Relaxed structures: P5I2

In P5I2, every I atom was replaced by Cl or Br. Each began in the structure of P5I2, and the atoms and the lattice relaxed within its symmetry.

P5Br2 (R-3m), held on the lattice of P5I2, relaxed in PBE+D3(BJ) (VASP):
{"group": "R-3m", "cell": {"a": 3.491, "c": 41.74}, "sites": [["Br", "6c", 0, 0, 0.2876], ["P", "3a", 0, 0, 0], ["P", "6c", 0, 0, 0.1442], ["P", "6c", 0, 0, 0.45]]}
